Relaxed structures: Hf2Pd

In Hf2Pd, every Pd atom was replaced by Cu, Cd or Au. Each began in the structure of Hf2Pd, and the atoms and the lattice relaxed within its symmetry.

Hf2Cu (I4/mmm), relaxed in PBE (VASP):
{"group": "I4/mmm", "cell": {"a": 3.176, "c": 11.191}, "sites": [["Cu", "2a", 0, 0, 0], ["Hf", "4e", 0, 0, 0.3434]]}

Hf2Cd (I4/mmm), relaxed in PBE (VASP):
{"group": "I4/mmm", "cell": {"a": 3.096, "c": 13.751}, "sites": [["Cd", "2a", 0, 0, 0], ["Hf", "4e", 0, 0, 0.3277]]}

Hf2Au (I4/mmm), relaxed in PBE (VASP):
{"group": "I4/mmm", "cell": {"a": 3.243, "c": 11.719}, "sites": [["Au", "2a", 0, 0, 0], ["Hf", "4e", 0, 0, 0.3376]]}

Hf2Cu (I4/mmm), held on the lattice of Hf2Pd, relaxed in PBE (VASP):
{"group": "I4/mmm", "cell": {"a": 3.291, "c": 10.809}, "sites": [["Cu", "2a", 0, 0, 0], ["Hf", "4e", 0, 0, 0.3432]]}

Hf2Cu (I4/mmm), held on the lattice of Hf2Pd, relaxed in PBEsol (SIESTA):
{"group": "I4/mmm", "cell": {"a": 3.256, "c": 10.622}, "sites": [["Cu", "2a", 0, 0, 0], ["Hf", "4e", 0, 0, 0.344]]}
